Trigonal Cd4MgTe5 from first principles

Cd4MgTe5 was built from Cd4ZnTe5 (R3m; itself made from Hg4ZnTe5 by substitution) by replacing Zn by Mg.

How was it computed?
The geometry is from PBEsol (VASP, 450 eV cutoff) under symmetry constraints. Single-point runs followed with the hybrid HSE06 (VASP). Values from the machine-learned potential PET-MAD-S 1.6 follow a separate relaxation.

Computing times, on virtual CPUs of a shared server
Method | k-points | One run
PBEsol (VASP) | 7×7×2 | 5.2 min on 1 CPU
HSE06 (VASP) | 4×4×1 | 5.9 min on 6 CPUs
PET-MAD-S 1.6 | n/a | under 1 s on 1 CPU
One run is the wall time to compute the 10-atom cell from scratch, at fixed geometry with those k-points, plus any analysis of its bands, orbitals and charges, which differs between methods.

Spin-orbit coupling is left out of the properties listed below, though the crystal holds Te.

What does the calculation predict?
Property | Method and value
Band gap (eV) | PBEsol gives 0.86, HSE06 gives 1.76
Formation energy (eV/atom) | PBEsol gives −0.466, PET-MAD-S 1.6 gives −0.684
Volume per atom (Å³) | PBEsol gives 34.06, PET-MAD-S 1.6 gives 34.90
Bulk modulus (GPa) | PET-MAD-S 1.6 gives 37
Harmonic-mean electron mass (m_e) | PBEsol gives 0.076
Harmonic-mean hole mass (m_e) | PBEsol gives 0.19

In PBEsol the gap is direct; the valence edge is mainly Te p; the conduction edge is mainly Cd s and Te s.

What is known of its stability?
At 0 K, PET-MAD-S 1.6 finds no imaginary vibration in a supercell of 40 atoms.

Where are the atoms?
data_Cd4MgTe5
_symmetry_space_group_name_H-M 'R3m'
_symmetry_Int_Tables_number 160
_cell_length_a 4.587
_cell_length_b 4.587
_cell_length_c 56.07
_cell_angle_alpha 90
_cell_angle_beta 90
_cell_angle_gamma 120
loop_
_atom_site_label
_atom_site_fract_x
_atom_site_fract_y
_atom_site_fract_z
Mg1 0 0 0.5997
Cd1 0 0 0.9997
Cd2 0 0 0.3998
Cd3 0 0 0.8001
Cd4 0 0 0.2005
Te1 0 0 0.0498
Te2 0 0 0.45
Te3 0 0 0.8503
Te4 0 0 0.2507
Te5 0 0 0.6494